Relaxed structures: PdNiAu2Sn4

In PdNiAu2Sn4, every Au atom was replaced by Co, Cu, Ag or In. Each began in the structure of PdNiAu2Sn4, and the atoms and the lattice relaxed within its symmetry.

PdNiCu2Sn4 (P-3m1), held on the lattice of PdNiAu2Sn4, relaxed in PBEsol (VASP):
{"group": "P-3m1", "cell": {"a": 4.132, "c": 10.848}, "sites": [["Cu", "2c", 0, 0, 0.2596], ["Ni", "1b", 0, 0, 0.5], ["Pd", "1a", 0, 0, 0], ["Sn", "2d", "1/3", "2/3", 0.1305], ["Sn", "2d", "1/3", "2/3", 0.6111]]}
